Relaxed structures: Cu2Al2S3Te

In Cu2Al2S3Te, a fraction x of the Cu atoms was replaced by Ag. Every composition used one cell of 8 atoms with 2 of these sites, and the atoms and the lattice relaxed.

Cu2Al2S3Te (C2), relaxed in PBEsol (VASP):
{"group": "C2", "cell": {"a": 12.037, "b": 5.444, "c": 5.432, "beta": 116.0}, "sites": [["Al", "4c", 0.1324, 0.5454, 0.4014], ["Cu", "4c", 0.1378, 0.9997, 0.8605], ["S", "2b", 0, 0.7779, 0.5], ["S", "4c", 0.25, 0.7787, 0.2542], ["Te", "2a", 0, 0.2622, 0]]}

Cu2Al2S3Te (C2), relaxed in LDA (GPAW):
{"group": "C2", "cell": {"a": 11.95, "b": 5.395, "c": 5.374, "beta": 115.99}, "sites": [["Al", "4c", 0.1324, 0.5452, 0.4016], ["Cu", "4c", 0.1371, 0.0005, 0.8612], ["S", "2b", 0, 0.7792, 0.5], ["S", "4c", 0.25, 0.2779, 0.748], ["Te", "2a", 0, 0.2614, 0]]}

Cu2Al2S3Te (C2), relaxed in HSE06 (VASP):
{"group": "C2", "cell": {"a": 12.057, "b": 5.507, "c": 5.545, "beta": 116.19}, "sites": [["Al", "4c", 0.132, 0.5435, 0.3997], ["Cu", "4c", 0.1368, 0.0012, 0.8619], ["S", "2b", 0, 0.7685, 0.5], ["S", "4c", 0.2499, 0.7799, 0.2658], ["Te", "2a", 0, 0.2699, 0]]}

CuAgAl2S3Te (P1), relaxed in PBEsol (VASP):
8
Lattice="6.032 -2.7318 -0.0299 6.0793 2.8357 -0.0394 -2.454 -0.0295 5.0642" pbc="T T T"
Te 5.988 -1.205 0.008
Cu 10.108 0.12 0.622
S 2.391 -1.274 1.42
Al 6.672 0.303 1.987
S 4.77 1.496 2.362
Al 2.979 0.259 3.034
S 7.339 -1.067 3.693
Ag -0.405 -0.057 4.323

CuAgAl2S3Te (P1), relaxed in LDA (GPAW):
8
Lattice="6.0007 -2.7095 -0.0137 6.0429 2.8021 -0.0234 -2.4273 -0.0274 4.9931" pbc="T T T"
Te 5.951 -1.203 0.025
Cu 10.063 0.108 0.641
S 2.392 -1.27 1.391
Al 6.64 0.294 1.98
S 4.752 1.485 2.348
Al 2.971 0.251 3
S 7.303 -1.069 3.675
Ag -0.407 -0.043 4.271

CuAgAl2S3Te (P1), relaxed in HSE06 (VASP):
8
Lattice="6.0268 -2.7785 -0.0921 6.0671 2.8688 -0.0979 -2.5004 -0.0227 5.1936" pbc="T T T"
Te 5.973 -1.177 -0.06
Cu 10.106 0.106 0.54
S 2.348 -1.284 1.475
Al 6.645 0.287 1.952
S 4.749 1.462 2.381
Al 2.945 0.257 3.062
S 7.319 -1.096 3.629
Ag -0.474 -0.036 4.44

Ag2Al2S3Te (C2), relaxed in LDA (GPAW):
{"group": "C2", "cell": {"a": 12.054, "b": 5.648, "c": 5.797, "beta": 116.84}, "sites": [["Ag", "4c", 0.1395, 0.9999, 0.8667], ["Al", "4c", 0.1314, 0.5417, 0.3974], ["S", "2b", 0, 0.7499, 0.5], ["S", "4c", 0.2496, 0.7833, 0.2881], ["Te", "2a", 0, 0.2882, 0]]}
